Relaxed structures: Ca2Zn2In

In Ca2Zn2In, one In atom in 6 was replaced by Mg, Al or Pb. All runs used one cell of 30 atoms, in which the atoms and the lattice relaxed.

Ca2Zn2In (P4/mbm), relaxed in HSE06:
{"group": "P4/mbm", "cell": {"a": 7.738, "c": 4.204}, "sites": [["Ca", "4g", 0.1789, 0.6789, 0], ["In", "2b", 0, 0, 0.5], ["Zn", "4h", 0.1173, 0.3827, 0.5]]}

Mg substituting for In in Ca2Zn2In (P4/mbm), 1 in 6, relaxed in r2SCAN:
{"group": "P4/m", "cell": {"a": 7.683, "c": 12.413}, "sites": [["Ca", "4k", 0.1805, 0.6799, 0.5], ["Ca", "8l", 0.184, 0.6752, 0.1666], ["In", "1c", 0.5, 0.5, 0], ["In", "2g", 0, 0, 0.3284], ["In", "2h", 0.5, 0.5, 0.3354], ["Mg", "1a", 0, 0, 0], ["Zn", "4j", 0.1106, 0.3778, 0], ["Zn", "8l", 0.1136, 0.3822, 0.3331]]}

Mg substituting for In in Ca2Zn2In (P4/mbm), 1 in 6, relaxed in PBEsol:
{"group": "P4/m", "cell": {"a": 7.614, "c": 12.239}, "sites": [["Ca", "4k", 0.18, 0.6786, 0.5], ["Ca", "8l", 0.1831, 0.6742, 0.1668], ["In", "1c", 0.5, 0.5, 0], ["In", "2g", 0, 0, 0.3307], ["In", "2h", 0.5, 0.5, 0.3355], ["Mg", "1a", 0, 0, 0], ["Zn", "4j", 0.1128, 0.3775, 0], ["Zn", "8l", 0.1148, 0.3809, 0.3332]]}

Mg substituting for In in Ca2Zn2In (P4/mbm), 1 in 6, relaxed in HSE06:
{"group": "P4/m", "cell": {"a": 7.771, "c": 12.574}, "sites": [["Ca", "4k", 0.1797, 0.6785, 0.5], ["Ca", "8l", 0.1826, 0.6743, 0.1665], ["In", "1c", 0.5, 0.5, 0], ["In", "2g", 0, 0, 0.3306], ["In", "2h", 0.5, 0.5, 0.3353], ["Mg", "1a", 0, 0, 0], ["Zn", "4j", 0.1124, 0.3768, 0], ["Zn", "8l", 0.1149, 0.3807, 0.333]]}

Al substituting for In in Ca2Zn2In (P4/mbm), 1 in 6, relaxed in r2SCAN:
{"group": "P4/m", "cell": {"a": 7.619, "c": 12.462}, "sites": [["Al", "1a", 0, 0, 0], ["Ca", "4k", 0.18, 0.6799, 0.5], ["Ca", "8l", 0.1797, 0.6804, 0.1655], ["In", "1c", 0.5, 0.5, 0], ["In", "2g", 0, 0, 0.3319], ["In", "2h", 0.5, 0.5, 0.3322], ["Zn", "4j", 0.1118, 0.3772, 0], ["Zn", "8l", 0.1162, 0.3838, 0.3328]]}

Al substituting for In in Ca2Zn2In (P4/mbm), 1 in 6, relaxed in PBEsol:
{"group": "P4/m", "cell": {"a": 7.557, "c": 12.26}, "sites": [["Al", "1a", 0, 0, 0], ["Ca", "4k", 0.179, 0.6792, 0.5], ["Ca", "8l", 0.1788, 0.6797, 0.1657], ["In", "1c", 0.5, 0.5, 0], ["In", "2g", 0, 0, 0.3317], ["In", "2h", 0.5, 0.5, 0.3326], ["Zn", "4j", 0.1133, 0.3766, 0], ["Zn", "8l", 0.1174, 0.3828, 0.3329]]}

Al substituting for In in Ca2Zn2In (P4/mbm), 1 in 6, relaxed in HSE06:
{"group": "P4/m", "cell": {"a": 7.68, "c": 12.699}, "sites": [["Al", "1a", 0, 0, 0], ["Ca", "4k", 0.179, 0.6789, 0.5], ["Ca", "8l", 0.1782, 0.6799, 0.1654], ["In", "1c", 0.5, 0.5, 0], ["In", "2g", 0, 0, 0.3325], ["In", "2h", 0.5, 0.5, 0.3311], ["Zn", "4j", 0.1137, 0.3764, 0], ["Zn", "8l", 0.1179, 0.3826, 0.3328]]}

Pb substituting for In in Ca2Zn2In (P4/mbm), 1 in 6, relaxed in r2SCAN:
{"group": "P4/m", "cell": {"a": 7.627, "c": 12.595}, "sites": [["Ca", "4k", 0.1814, 0.6777, 0.5], ["Ca", "8l", 0.1771, 0.6832, 0.169], ["In", "1c", 0.5, 0.5, 0], ["In", "2g", 0, 0, 0.3494], ["In", "2h", 0.5, 0.5, 0.3313], ["Pb", "1a", 0, 0, 0], ["Zn", "4j", 0.1224, 0.3922, 0], ["Zn", "8l", 0.1172, 0.3848, 0.3344]]}

Pb substituting for In in Ca2Zn2In (P4/mbm), 1 in 6, relaxed in PBEsol:
{"group": "P4/m", "cell": {"a": 7.582, "c": 12.332}, "sites": [["Ca", "4k", 0.1802, 0.6769, 0.5], ["Ca", "8l", 0.1767, 0.6815, 0.169], ["In", "1c", 0.5, 0.5, 0], ["In", "2g", 0, 0, 0.3463], ["In", "2h", 0.5, 0.5, 0.3319], ["Pb", "1a", 0, 0, 0], ["Zn", "4j", 0.123, 0.3904, 0], ["Zn", "8l", 0.1181, 0.3834, 0.3346]]}

Pb substituting for In in Ca2Zn2In (P4/mbm), 1 in 6, relaxed in HSE06:
{"group": "P4/m", "cell": {"a": 7.641, "c": 13.022}, "sites": [["Ca", "4k", 0.1801, 0.6778, 0.5], ["Ca", "8l", 0.1767, 0.6817, 0.1686], ["In", "1c", 0.5, 0.5, 0], ["In", "2g", 0, 0, 0.3457], ["In", "2h", 0.5, 0.5, 0.3359], ["Pb", "1a", 0, 0, 0], ["Zn", "4j", 0.1244, 0.3904, 0], ["Zn", "8l", 0.1184, 0.3828, 0.3338]]}
